Relaxed structures: Rh2Ga2Sn

In Rh2Ga2Sn, every Rh atom was replaced by Co, Cu, Ir or Pt. Each began in the structure of Rh2Ga2Sn, and the atoms and the lattice relaxed within its symmetry.

Rh2Ga2Sn (P-3m1), relaxed in PBEsol (our DFT code):
{"group": "P-3m1", "cell": {"a": 4.364, "c": 5.098}, "sites": [["Ga", "2d", "1/3", "2/3", 0.637], ["Rh", "2d", "1/3", "2/3", 0.1525], ["Sn", "1a", 0, 0, 0]]}

Rh2Ga2Sn (P-3m1), relaxed in LDA (VASP):
{"group": "P-3m1", "cell": {"a": 4.328, "c": 5.067}, "sites": [["Ga", "2d", "1/3", "2/3", 0.6373], ["Rh", "2d", "1/3", "2/3", 0.1535], ["Sn", "1a", 0, 0, 0]]}

Rh2Ga2Sn (P-3m1), relaxed in SG4 (VASP):
{"group": "P-3m1", "cell": {"a": 4.359, "c": 5.103}, "sites": [["Ga", "2d", "1/3", "2/3", 0.6369], ["Rh", "2d", "1/3", "2/3", 0.1522], ["Sn", "1a", 0, 0, 0]]}

Rh2Ga2Sn (P-3m1), relaxed in HSE12 (our DFT code):
{"group": "P-3m1", "cell": {"a": 4.334, "c": 5.133}, "sites": [["Ga", "2d", "1/3", "2/3", 0.6369], ["Rh", "2d", "1/3", "2/3", 0.1547], ["Sn", "1a", 0, 0, 0]]}

Co2Ga2Sn (P-3m1), relaxed in LDA (VASP):
{"group": "P-3m1", "cell": {"a": 4.133, "c": 4.815}, "sites": [["Co", "2d", "1/3", "2/3", 0.1444], ["Ga", "2d", "1/3", "2/3", 0.6339], ["Sn", "1a", 0, 0, 0]]}

Co2Ga2Sn (P-3m1), relaxed in SG4 (VASP):
{"group": "P-3m1", "cell": {"a": 4.173, "c": 4.862}, "sites": [["Co", "2d", "1/3", "2/3", 0.1432], ["Ga", "2d", "1/3", "2/3", 0.6337], ["Sn", "1a", 0, 0, 0]]}

Co2Ga2Sn (P-3m1), relaxed in HSE06 (our DFT code):
{"group": "P-3m1", "cell": {"a": 4.166, "c": 4.863}, "sites": [["Co", "2d", "1/3", "2/3", 0.143], ["Ga", "2d", "1/3", "2/3", 0.6352], ["Sn", "1a", 0, 0, 0]]}

Co2Ga2Sn (P-3m1), relaxed in HSE12 (our DFT code):
{"group": "P-3m1", "cell": {"a": 4.152, "c": 4.847}, "sites": [["Co", "2d", "1/3", "2/3", 0.1429], ["Ga", "2d", "1/3", "2/3", 0.6357], ["Sn", "1a", 0, 0, 0]]}

Cu2Ga2Sn (P-3m1), unstable to distortion according to a learned potential, relaxed in PBEsol (our DFT code):
{"group": "P-3m1", "cell": {"a": 4.122, "c": 5.837}, "sites": [["Cu", "2d", "1/3", "2/3", 0.2163], ["Ga", "2d", "1/3", "2/3", 0.6413], ["Sn", "1a", 0, 0, 0]]}

Cu2Ga2Sn (P-3m1), unstable to distortion according to a learned potential, relaxed in LDA (VASP):
{"group": "P-3m1", "cell": {"a": 4.066, "c": 5.824}, "sites": [["Cu", "2d", "1/3", "2/3", 0.2198], ["Ga", "2d", "1/3", "2/3", 0.6403], ["Sn", "1a", 0, 0, 0]]}

Cu2Ga2Sn (P-3m1), unstable to distortion according to a learned potential, relaxed in SG4 (VASP):
{"group": "P-3m1", "cell": {"a": 4.196, "c": 5.591}, "sites": [["Cu", "2d", "1/3", "2/3", 0.2024], ["Ga", "2d", "1/3", "2/3", 0.6445], ["Sn", "1a", 0, 0, 0]]}

Cu2Ga2Sn (P-3m1), unstable to distortion according to a learned potential, relaxed in r2SCAN (our DFT code):
{"group": "P-3m1", "cell": {"a": 4.134, "c": 5.889}, "sites": [["Cu", "2d", "1/3", "2/3", 0.2207], ["Ga", "2d", "1/3", "2/3", 0.6413], ["Sn", "1a", 0, 0, 0]]}

Cu2Ga2Sn (P-3m1), unstable to distortion according to a learned potential, relaxed in HSE06 (our DFT code):
{"group": "P-3m1", "cell": {"a": 4.231, "c": 5.74}, "sites": [["Cu", "2d", "1/3", "2/3", 0.2065], ["Ga", "2d", "1/3", "2/3", 0.6462], ["Sn", "1a", 0, 0, 0]]}

Cu2Ga2Sn (P-3m1), unstable to distortion according to a learned potential, relaxed in HSE12 (our DFT code):
{"group": "P-3m1", "cell": {"a": 4.242, "c": 5.683}, "sites": [["Cu", "2d", "1/3", "2/3", 0.2034], ["Ga", "2d", "1/3", "2/3", 0.6473], ["Sn", "1a", 0, 0, 0]]}

Ir2Ga2Sn (P-3m1), relaxed in LDA (VASP):
{"group": "P-3m1", "cell": {"a": 4.364, "c": 5.117}, "sites": [["Ga", "2d", "1/3", "2/3", 0.6382], ["Ir", "2d", "1/3", "2/3", 0.1589], ["Sn", "1a", 0, 0, 0]]}

Ir2Ga2Sn (P-3m1), relaxed in SG4 (VASP):
{"group": "P-3m1", "cell": {"a": 4.386, "c": 5.14}, "sites": [["Ga", "2d", "1/3", "2/3", 0.6371], ["Ir", "2d", "1/3", "2/3", 0.1567], ["Sn", "1a", 0, 0, 0]]}

Ir2Ga2Sn (P-3m1), relaxed in r2SCAN (our DFT code):
{"group": "P-3m1", "cell": {"a": 4.382, "c": 5.179}, "sites": [["Ga", "2d", "1/3", "2/3", 0.6375], ["Ir", "2d", "1/3", "2/3", 0.161], ["Sn", "1a", 0, 0, 0]]}

Ir2Ga2Sn (P-3m1), relaxed in HSE06 (our DFT code):
{"group": "P-3m1", "cell": {"a": 4.371, "c": 5.178}, "sites": [["Ga", "2d", "1/3", "2/3", 0.6362], ["Ir", "2d", "1/3", "2/3", 0.1583], ["Sn", "1a", 0, 0, 0]]}

Ir2Ga2Sn (P-3m1), relaxed in HSE12 (our DFT code):
{"group": "P-3m1", "cell": {"a": 4.361, "c": 5.17}, "sites": [["Ga", "2d", "1/3", "2/3", 0.6362], ["Ir", "2d", "1/3", "2/3", 0.1581], ["Sn", "1a", 0, 0, 0]]}

Pt2Ga2Sn (P-3m1), relaxed in LDA (VASP):
{"group": "P-3m1", "cell": {"a": 4.394, "c": 5.279}, "sites": [["Ga", "2d", "1/3", "2/3", 0.6523], ["Pt", "2d", "1/3", "2/3", 0.1867], ["Sn", "1a", 0, 0, 0]]}

Pt2Ga2Sn (P-3m1), relaxed in SG4 (VASP):
{"group": "P-3m1", "cell": {"a": 4.434, "c": 5.259}, "sites": [["Ga", "2d", "1/3", "2/3", 0.6499], ["Pt", "2d", "1/3", "2/3", 0.1799], ["Sn", "1a", 0, 0, 0]]}

Pt2Ga2Sn (P-3m1), relaxed in HSE06 (our DFT code):
{"group": "P-3m1", "cell": {"a": 4.418, "c": 5.362}, "sites": [["Ga", "2d", "1/3", "2/3", 0.6495], ["Pt", "2d", "1/3", "2/3", 0.1867], ["Sn", "1a", 0, 0, 0]]}

Pt2Ga2Sn (P-3m1), relaxed in HSE12 (our DFT code):
{"group": "P-3m1", "cell": {"a": 4.448, "c": 5.255}, "sites": [["Ga", "2d", "1/3", "2/3", 0.6472], ["Pt", "2d", "1/3", "2/3", 0.1769], ["Sn", "1a", 0, 0, 0]]}

Cu2Ga2Sn (P-3m1), held on the lattice of Rh2Ga2Sn, relaxed in PBEsol (our DFT code):
{"group": "P-3m1", "cell": {"a": 4.364, "c": 5.098}, "sites": [["Cu", "2d", "1/3", "2/3", 0.1708], ["Ga", "2d", "1/3", "2/3", 0.646], ["Sn", "1a", 0, 0, 0]]}

Cu2Ga2Sn (P-3m1), held on the lattice of Rh2Ga2Sn, relaxed in LDA (VASP):
{"group": "P-3m1", "cell": {"a": 4.328, "c": 5.067}, "sites": [["Cu", "2d", "1/3", "2/3", 0.1749], ["Ga", "2d", "1/3", "2/3", 0.6478], ["Sn", "1a", 0, 0, 0]]}

Cu2Ga2Sn (P-3m1), held on the lattice of Rh2Ga2Sn, relaxed in SG4 (VASP):
{"group": "P-3m1", "cell": {"a": 4.359, "c": 5.103}, "sites": [["Cu", "2d", "1/3", "2/3", 0.1661], ["Ga", "2d", "1/3", "2/3", 0.643], ["Sn", "1a", 0, 0, 0]]}

Cu2Ga2Sn (P-3m1), held on the lattice of Rh2Ga2Sn, relaxed in r2SCAN (our DFT code):
{"group": "P-3m1", "cell": {"a": 4.361, "c": 5.135}, "sites": [["Cu", "2d", "1/3", "2/3", 0.1763], ["Ga", "2d", "1/3", "2/3", 0.6474], ["Sn", "1a", 0, 0, 0]]}

Cu2Ga2Sn (P-3m1), held on the lattice of Rh2Ga2Sn, relaxed in HSE06 (our DFT code):
{"group": "P-3m1", "cell": {"a": 4.345, "c": 5.139}, "sites": [["Cu", "2d", "1/3", "2/3", 0.1696], ["Ga", "2d", "1/3", "2/3", 0.6426], ["Sn", "1a", 0, 0, 0]]}

Cu2Ga2Sn (P-3m1), held on the lattice of Rh2Ga2Sn, relaxed in HSE12 (our DFT code):
{"group": "P-3m1", "cell": {"a": 4.334, "c": 5.132}, "sites": [["Cu", "2d", "1/3", "2/3", 0.1682], ["Ga", "2d", "1/3", "2/3", 0.6415], ["Sn", "1a", 0, 0, 0]]}
